Relaxed structures: TiSi

In TiSi, a fraction x of the Ti atoms was replaced by Ta. Every composition used one cell of 16 atoms with 8 of these sites, and the atoms and the lattice relaxed.

TiSi (Pnma), relaxed in HSE12s+SOC:
{"group": "Pnma", "cell": {"a": 6.45, "b": 3.613, "c": 4.971}, "sites": [["Si", "4c", 0.045, 0.25, 0.6452], ["Ti", "4c", 0.1746, 0.25, 0.1278]]}

TaTi3Si4 (Cmc21), relaxed in PBEsol:
{"group": "Cmc2_1", "cell": {"a": 7.296, "b": 9.952, "c": 6.439}, "sites": [["Si", "4a", 0, 0.0504, 0.5436], ["Si", "4a", 0, 0.4467, 0.0459], ["Si", "8b", 0.2498, 0.196, 0.4556], ["Ta", "4a", 0, 0.3109, 0.6745], ["Ti", "4a", 0, 0.1901, 0.1758], ["Ti", "8b", 0.2499, 0.061, 0.8244]]}

TaTi3Si4 (Cmc21), relaxed in HSE06:
{"group": "Cmc2_1", "cell": {"a": 7.306, "b": 9.968, "c": 6.45}, "sites": [["Si", "4a", 0, 0.0508, 0.5439], ["Si", "4a", 0, 0.4461, 0.0467], ["Si", "8b", 0.2498, 0.1953, 0.4553], ["Ta", "4a", 0, 0.3113, 0.6735], ["Ti", "4a", 0, 0.1895, 0.1746], ["Ti", "8b", 0.2497, 0.0613, 0.8254]]}

TaTi3Si4 (Cmc21), relaxed in HSE12s+SOC:
{"group": "Cmc2_1", "cell": {"a": 7.296, "b": 9.952, "c": 6.438}, "sites": [["Si", "4a", 0, 0.0511, 0.5439], ["Si", "4a", 0, 0.4458, 0.0468], ["Si", "8b", 0.2497, 0.1951, 0.4552], ["Ta", "4a", 0, 0.3114, 0.6733], ["Ti", "4a", 0, 0.1894, 0.1743], ["Ti", "8b", 0.2497, 0.0614, 0.8256]]}

Ta5Ti3Si8 (Cm), relaxed in PBEsol:
{"group": "Cm", "cell": {"a": 9.939, "b": 7.422, "c": 6.418, "beta": 90.03}, "sites": [["Si", "2a", 0.0549, 0, 0.4568], ["Si", "2a", 0.0578, 0.5, 0.4567], ["Si", "2a", 0.4446, 0.5, 0.9565], ["Si", "2a", 0.4447, 0, 0.9542], ["Si", "4b", 0.1965, 0.2513, 0.5477], ["Si", "4b", 0.3024, 0.2517, 0.0416], ["Ta", "2a", 0.3111, 0, 0.324], ["Ta", "4b", 0.0607, 0.2497, 0.1755], ["Ta", "4b", 0.4394, 0.2504, 0.675], ["Ti", "2a", 0.1889, 0, 0.8245], ["Ti", "2a", 0.189, 0.5, 0.8242], ["Ti", "2a", 0.311, 0.5, 0.3233]]}

Ta5Ti3Si8 (Cm), relaxed in HSE06:
{"group": "Cm", "cell": {"a": 9.939, "b": 7.453, "c": 6.427, "beta": 90.01}, "sites": [["Si", "2a", 0.0559, 0, 0.4564], ["Si", "2a", 0.0583, 0.5, 0.457], ["Si", "2a", 0.4437, 0.5, 0.9573], ["Si", "2a", 0.4437, 0, 0.9538], ["Si", "4b", 0.1959, 0.2515, 0.5477], ["Si", "4b", 0.303, 0.2518, 0.0419], ["Ta", "2a", 0.3111, 0, 0.3236], ["Ta", "4b", 0.0611, 0.2497, 0.175], ["Ta", "4b", 0.4391, 0.2514, 0.6751], ["Ti", "2a", 0.1889, 0, 0.8247], ["Ti", "2a", 0.1891, 0.5, 0.8243], ["Ti", "2a", 0.3111, 0.5, 0.3233]]}

Ta5Ti3Si8 (Cm), relaxed in HSE12s+SOC:
{"group": "Cm", "cell": {"a": 9.92, "b": 7.443, "c": 6.421, "beta": 90.01}, "sites": [["Si", "2a", 0.056, 0, 0.4567], ["Si", "2a", 0.0586, 0.5, 0.4572], ["Si", "2a", 0.4434, 0, 0.954], ["Si", "2a", 0.4435, 0.5, 0.9573], ["Si", "4b", 0.1958, 0.2514, 0.5477], ["Si", "4b", 0.3031, 0.2519, 0.0417], ["Ta", "2a", 0.3112, 0, 0.3236], ["Ta", "4b", 0.0611, 0.2498, 0.1751], ["Ta", "4b", 0.4391, 0.2511, 0.6751], ["Ti", "2a", 0.1888, 0, 0.8247], ["Ti", "2a", 0.1889, 0.5, 0.8242], ["Ti", "2a", 0.3112, 0.5, 0.3233]]}

Ta3TiSi4 (Cmc21), relaxed in PBEsol:
{"group": "Cmc2_1", "cell": {"a": 7.492, "b": 9.925, "c": 6.402}, "sites": [["Si", "4a", 0, 0.0547, 0.9577], ["Si", "4a", 0, 0.4429, 0.4547], ["Si", "8b", 0.2497, 0.1961, 0.0443], ["Ta", "4a", 0, 0.311, 0.8239], ["Ta", "8b", 0.2483, 0.0606, 0.6758], ["Ti", "4a", 0, 0.1892, 0.3237]]}

Ta3TiSi4 (Cmc21), relaxed in HSE06:
{"group": "Cmc2_1", "cell": {"a": 7.521, "b": 9.923, "c": 6.416}, "sites": [["Si", "4a", 0, 0.0559, 0.9583], ["Si", "4a", 0, 0.4423, 0.4544], ["Si", "8b", 0.2498, 0.1955, 0.0441], ["Ta", "4a", 0, 0.3112, 0.8236], ["Ta", "8b", 0.2466, 0.0609, 0.6757], ["Ti", "4a", 0, 0.1888, 0.324]]}

Ta3TiSi4 (Cmc21), relaxed in HSE12s+SOC:
{"group": "Cmc2_1", "cell": {"a": 7.511, "b": 9.904, "c": 6.41}, "sites": [["Si", "4a", 0, 0.0558, 0.9583], ["Si", "4a", 0, 0.4419, 0.4547], ["Si", "8b", 0.2496, 0.1953, 0.0441], ["Ta", "4a", 0, 0.3113, 0.8235], ["Ta", "8b", 0.2476, 0.061, 0.6757], ["Ti", "4a", 0, 0.1887, 0.3239]]}

TaSi (Pnma), relaxed in HSE06:
{"group": "Pnma", "cell": {"a": 6.404, "b": 3.826, "c": 4.942}, "sites": [["Si", "4c", 0.0427, 0.25, 0.6379], ["Ta", "4c", 0.1775, 0.25, 0.1273]]}

TaSi (Pnma), relaxed in HSE12s+SOC:
{"group": "Pnma", "cell": {"a": 6.397, "b": 3.822, "c": 4.932}, "sites": [["Si", "4c", 0.0426, 0.25, 0.6375], ["Ta", "4c", 0.1775, 0.25, 0.1273]]}
